Relaxed structures: Mg3HgZnS5

In Mg3HgZnS5, every S atom was replaced by Se or Te. Each began in the structure of Mg3HgZnS5, and the atoms and the lattice relaxed within its symmetry.

Mg3HgZnSe5 (R3m), relaxed in PBEsol (VASP):
{"group": "R3m", "cell": {"a": 4.188, "c": 51.252}, "sites": [["Hg", "3a", 0, 0, 0.4016], ["Mg", "3a", 0, 0, 0.5978], ["Mg", "3a", 0, 0, 0.8025], ["Mg", "3a", 0, 0, 0.998], ["Se", "3a", 0, 0, 0.0482], ["Se", "3a", 0, 0, 0.248], ["Se", "3a", 0, 0, 0.453], ["Se", "3a", 0, 0, 0.6479], ["Se", "3a", 0, 0, 0.8528], ["Zn", "3a", 0, 0, 0.2002]]}

Mg3HgZnSe5 (R3m), relaxed in r2SCAN (VASP):
{"group": "R3m", "cell": {"a": 4.197, "c": 51.431}, "sites": [["Hg", "3a", 0, 0, 0.5983], ["Mg", "3a", 0, 0, 0.0022], ["Mg", "3a", 0, 0, 0.1975], ["Mg", "3a", 0, 0, 0.4022], ["Se", "3a", 0, 0, 0.1473], ["Se", "3a", 0, 0, 0.3522], ["Se", "3a", 0, 0, 0.5466], ["Se", "3a", 0, 0, 0.7518], ["Se", "3a", 0, 0, 0.9523], ["Zn", "3a", 0, 0, 0.7996]]}

Mg3HgZnTe5 (R3m), relaxed in PBEsol (VASP):
{"group": "R3m", "cell": {"a": 4.513, "c": 55.349}, "sites": [["Hg", "3a", 0, 0, 0.4011], ["Mg", "3a", 0, 0, 0.598], ["Mg", "3a", 0, 0, 0.802], ["Mg", "3a", 0, 0, 0.999], ["Te", "3a", 0, 0, 0.0494], ["Te", "3a", 0, 0, 0.2476], ["Te", "3a", 0, 0, 0.4519], ["Te", "3a", 0, 0, 0.6484], ["Te", "3a", 0, 0, 0.8526], ["Zn", "3a", 0, 0, 0.1999]]}

Mg3HgZnTe5 (R3m), relaxed in r2SCAN (VASP):
{"group": "R3m", "cell": {"a": 4.537, "c": 55.607}, "sites": [["Hg", "3a", 0, 0, 0.5989], ["Mg", "3a", 0, 0, 0.0012], ["Mg", "3a", 0, 0, 0.198], ["Mg", "3a", 0, 0, 0.4019], ["Te", "3a", 0, 0, 0.1476], ["Te", "3a", 0, 0, 0.3516], ["Te", "3a", 0, 0, 0.5479], ["Te", "3a", 0, 0, 0.7521], ["Te", "3a", 0, 0, 0.951], ["Zn", "3a", 0, 0, 0.7999]]}

Mg3HgZnSe5 (R3m), held on the lattice of Mg3HgZnS5, relaxed in HSE06 (VASP):
{"group": "R3m", "cell": {"a": 4.007, "c": 49.066}, "sites": [["Hg", "3a", 0, 0, 0.4021], ["Mg", "3a", 0, 0, 0.5979], ["Mg", "3a", 0, 0, 0.8027], ["Mg", "3a", 0, 0, 0.9974], ["Se", "3a", 0, 0, 0.0472], ["Se", "3a", 0, 0, 0.2484], ["Se", "3a", 0, 0, 0.4537], ["Se", "3a", 0, 0, 0.6478], ["Se", "3a", 0, 0, 0.8527], ["Zn", "3a", 0, 0, 0.2001]]}

Mg3HgZnSe5 (R3m), held on the lattice of Mg3HgZnS5, relaxed in PBEsol (VASP):
{"group": "R3m", "cell": {"a": 3.988, "c": 48.844}, "sites": [["Hg", "3a", 0, 0, 0.4023], ["Mg", "3a", 0, 0, 0.5977], ["Mg", "3a", 0, 0, 0.8029], ["Mg", "3a", 0, 0, 0.9974], ["Se", "3a", 0, 0, 0.0473], ["Se", "3a", 0, 0, 0.248], ["Se", "3a", 0, 0, 0.4539], ["Se", "3a", 0, 0, 0.6477], ["Se", "3a", 0, 0, 0.8531], ["Zn", "3a", 0, 0, 0.1998]]}

Mg3HgZnSe5 (R3m), held on the lattice of Mg3HgZnS5, relaxed in r2SCAN (VASP):
{"group": "R3m", "cell": {"a": 3.997, "c": 49.072}, "sites": [["Hg", "3a", 0, 0, 0.4025], ["Mg", "3a", 0, 0, 0.5977], ["Mg", "3a", 0, 0, 0.8029], ["Mg", "3a", 0, 0, 0.9973], ["Se", "3a", 0, 0, 0.0469], ["Se", "3a", 0, 0, 0.2482], ["Se", "3a", 0, 0, 0.4541], ["Se", "3a", 0, 0, 0.6476], ["Se", "3a", 0, 0, 0.8529], ["Zn", "3a", 0, 0, 0.2]]}
